Mn7CdO12 (Im-3)

The starting structure is Materials Project mp-1105241.

Method
VASP relaxed the atoms and the lattice in PBE+U, with PBE PAW potentials (O, Mn_pv, Cd), a 520 eV cutoff, Gaussian smearing of 0.05 eV, U = 3.9 eV on Mn d and 4×4×4 k-points along the computed cell's own vectors. r2SCAN was run once at that geometry, with no U, from the same starting spins. The spins are collinear and spin–orbit coupling is left out, so no moment has an orbital part. An atom's moment is the part within a sphere round it, so the atoms' moments needn't add up to the cell's. In a test, such moments on V to Ni lay typically 0.2 to 0.4 μB from measured ordered moments. In a test, a search of spin orders like the one below ended with antiparallel spins for three in four known antiferromagnets, and with parallel ones for seven in eight ferromagnets.

Computing times, on virtual CPUs of a shared Intel Xeon server
Method | k-points | Work | Runs | Total CPU time
PBE+U (VASP) | 4×4×4 | 1 cell of 20 atoms, relaxed | 5 | 84 min
r2SCAN (VASP) | 4×4×4 | 1 cell of 20 atoms, fixed geometry | 1 | 13 min
A total includes any relaxation, mostly from another method's geometry, and further runs for band edges, spin states, other properties or references, whose cells and meshes can differ.

In a metal, r2SCAN tends to overstate moments. The PBE+U formation energy is against the pure elements, each relaxed by the same method but with no U on Mn. It includes the fitted corrections of Wang et al. (2021) that the Materials Project uses: −0.687 eV for each O and −1.668 eV for each Mn. In a test on known compounds, such values lay typically 0.05 eV per atom from measured enthalpies, and over 0.18 in one case of ten. It doesn't show whether the crystal is stable against other compounds.

Structure
The crystal is cubic (Im-3). Its 20-atom cell in extended XYZ format, in Å:
20
Lattice="-3.7485 3.7485 3.7485 3.7485 -3.7485 3.7485 3.7485 3.7485 -3.7485" pbc="T T T"
O 5.173 0 1.341
O -1.424 3.749 2.408
O 1.424 3.749 2.408
O 2.324 0 1.341
O 0 1.341 5.173
O 3.749 2.408 -1.424
O 3.749 2.408 1.424
O 0 1.341 2.324
O 1.341 5.173 0
O 2.408 -1.424 3.749
O 2.408 1.424 3.749
O 1.341 2.324 0
Mn 0 3.749 0
Mn 3.749 0 0
Mn 0 0 3.749
Mn 1.874 1.874 -1.874
Mn -1.874 1.874 1.874
Mn 1.874 -1.874 1.874
Mn 1.874 1.874 1.874
Cd 0 0 0

Spin moments in μB, in the same order of atoms:
PBE+U: −0.10 −0.10 −0.10 −0.10 −0.10 −0.10 −0.10 −0.10 −0.10 −0.10 −0.10 −0.10 4.01 4.01 4.01 3.83 3.83 3.83 3.83 0.03
r2SCAN: −0.01 −0.01 −0.01 −0.01 −0.01 −0.01 −0.01 −0.01 −0.01 −0.01 −0.01 −0.01 3.89 3.89 3.89 3.62 3.62 3.62 3.62 0.03

Results
Net spin moment of the 20-atom cell: PBE+U gives 27.00 μB, r2SCAN gives 27.00 μB
Formation energy: PBE+U gives −1.891 eV/atom
Volume: PBE+U gives 10.53 Å³ per atom

In PBE+U the state given has parallel spins, and no gap or one of under 0.1 eV. Its spins started with sizes of 5 μB on Mn. The crystal was first relaxed from a start with parallel spins, and two other patterns of signs were then tried at that geometry. The first state is the one given. The nearest other had antiparallel spins that don't cancel, with a net moment of 3.00 μB for this cell, and lay 89 meV per atom of Mn above it. An order that wasn't tried may lie lower. The relaxation kept the symmetry of the atoms and their starting spins. Any distortions of under 0.02 Å were then averaged out.